Relaxed structures: In4AlN5

Films of In4AlN5 with (110) faces were cut to different thicknesses. Each has the bulk's composition, and bare surfaces. Indices refer to the conventional cell of the ordered crystal (C2/m). On the cubic axes of the simpler crystal in which Al and In aren't told apart, (110) is of the type {321}. The in-plane lattice was held at the bulk's, and all atoms relaxed.

The (110) surface of In4AlN5 (C2/m), 6.1 Å film, relaxed in PBEsol (Quantum ESPRESSO):
20
Lattice="5.5638 -0.0004 0 -1.8424 6.9531 0 0 0 18.5112" pbc="T T F"
In 1.082 0.74 6.616
N 2.462 4.172 6.771
In 3.645 2.501 7.176
N 0.018 5.828 7.3
N 4.707 0.682 7.625
Al 0.954 4.208 7.908
In 3.626 5.389 8.096
N 1.914 1.947 8.372
N -0.701 3.547 8.847
In 0.944 6.915 8.993
In 0.016 1.516 9.518
N 1.661 4.884 9.664
N -0.953 6.484 10.139
In 2.898 3.042 10.415
Al 0.006 4.223 10.604
N 3.659 0.796 10.886
N 0.943 2.603 11.212
In 2.879 5.93 11.335
N 4.062 4.259 11.74
In 1.721 0.738 11.895

The (110) surface of In4AlN5 (C2/m), 9.1 Å film, relaxed in PBEsol (Quantum ESPRESSO):
30
Lattice="5.5638 -0.0004 0 -1.8424 6.9531 0 0 0 21.5412" pbc="T T F"
In 1.044 0.697 6.602
N 2.488 4.202 6.824
In 3.65 2.526 7.17
N 0.007 5.812 7.291
N 4.692 0.716 7.604
Al 0.948 4.22 7.93
In 3.659 5.383 8.195
N 1.885 1.916 8.359
In 0.953 6.922 8.949
N -0.679 3.565 8.967
In 0.044 1.515 9.54
N 1.716 4.91 9.651
In 2.805 3 10.186
N -0.926 6.339 10.173
N 3.723 0.985 10.771
Al 0.02 4.462 10.771
N 0.966 2.584 11.368
In 2.799 5.923 11.355
N 3.888 4.014 11.89
In 1.838 0.456 12.001
In 4.651 2.002 12.592
N 0.719 5.358 12.575
N -0.003 0.055 13.182
In 1.945 3.54 13.347
Al -0.908 4.704 13.611
N 2.755 1.254 13.937
N 0.033 3.112 14.25
In 1.954 6.397 14.371
N 3.116 4.721 14.717
In 0.839 1.274 14.939

The (110) surface of In4AlN5 (C2/m), 12.1 Å film, relaxed in PBEsol (Quantum ESPRESSO):
40
Lattice="5.5638 -0.0004 0 -1.8424 6.9531 0 0 0 24.5713" pbc="T T F"
In 1.047 0.703 6.603
N 2.458 4.185 6.815
In 3.626 2.514 7.16
N -0.01 5.812 7.297
N 4.689 0.713 7.589
Al 0.928 4.224 7.933
In 3.635 5.379 8.171
N 1.887 1.891 8.377
N -0.697 3.574 8.965
In 0.952 6.911 8.96
In 0.029 1.519 9.519
N 1.725 4.899 9.645
In 2.825 3.007 10.186
N -0.906 6.323 10.194
N 3.74 0.994 10.767
Al -0.012 4.475 10.777
N 0.918 2.588 11.339
In 2.812 5.923 11.379
In 1.836 0.461 11.967
N 3.89 4.026 11.977
In 4.69 2.002 12.604
N 0.794 5.39 12.594
In 1.871 3.493 13.192
N -1.799 6.828 13.232
N 2.786 1.469 13.804
Al -0.869 4.942 13.794
N 0.026 3.094 14.377
In 1.859 6.409 14.385
N 2.959 4.517 14.926
In 0.933 0.944 15.052
In 3.732 2.505 15.612
N -0.183 5.842 15.607
N 4.64 0.572 16.194
In 1.048 4.037 16.4
Al 3.755 5.192 16.638
N 1.837 1.75 16.982
N -0.87 3.604 17.274
In 1.058 6.902 17.412
N 2.226 5.231 17.756
In -0.085 1.76 17.968
